Relaxed structures: In5P4As

In In5P4As, every In atom was replaced by Al or Ga. Each began in the structure of In5P4As, and the atoms and the lattice relaxed within its symmetry.

In5P4As (R-3m), relaxed in PBEsol:
{"group": "R-3m", "cell": {"a": 3.878, "c": 47.85}, "sites": [["As", "3a", 0, 0, 0], ["In", "3b", 0, 0, 0.5], ["In", "6c", 0, 0, 0.1014], ["In", "6c", 0, 0, 0.2972], ["P", "6c", 0, 0, 0.1995], ["P", "6c", 0, 0, 0.4012]]}

Al5P4As (R-3m), relaxed in PBEsol:
{"group": "R-3m", "cell": {"a": 3.573, "c": 44.396}, "sites": [["Al", "3b", 0, 0, 0.5], ["Al", "6c", 0, 0, 0.1018], ["Al", "6c", 0, 0, 0.2964], ["As", "3a", 0, 0, 0], ["P", "6c", 0, 0, 0.1994], ["P", "6c", 0, 0, 0.4015]]}

Ga5P4As (R-3m), unstable to distortion according to a learned potential, relaxed in PBEsol:
{"group": "R-3m", "cell": {"a": 3.622, "c": 44.67}, "sites": [["As", "3a", 0, 0, 0], ["Ga", "3b", 0, 0, 0.5], ["Ga", "6c", 0, 0, 0.1021], ["Ga", "6c", 0, 0, 0.2958], ["P", "6c", 0, 0, 0.1994], ["P", "6c", 0, 0, 0.4013]]}

Ga5P4As (R-3m), held on the lattice of In5P4As, relaxed in r2SCAN:
{"group": "R-3m", "cell": {"a": 3.906, "c": 48.102}, "sites": [["As", "3a", 0, 0, 0], ["Ga", "3b", 0, 0, 0.5], ["Ga", "6c", 0, 0, 0.1072], ["Ga", "6c", 0, 0, 0.2952], ["P", "6c", 0, 0, 0.2071], ["P", "6c", 0, 0, 0.3923]]}

Ga5P4As (R-3m), held on the lattice of In5P4As, relaxed in PBEsol:
{"group": "R-3m", "cell": {"a": 3.878, "c": 47.85}, "sites": [["As", "3a", 0, 0, 0], ["Ga", "3b", 0, 0, 0.5], ["Ga", "6c", 0, 0, 0.106], ["Ga", "6c", 0, 0, 0.2925], ["P", "6c", 0, 0, 0.2003], ["P", "6c", 0, 0, 0.3982]]}
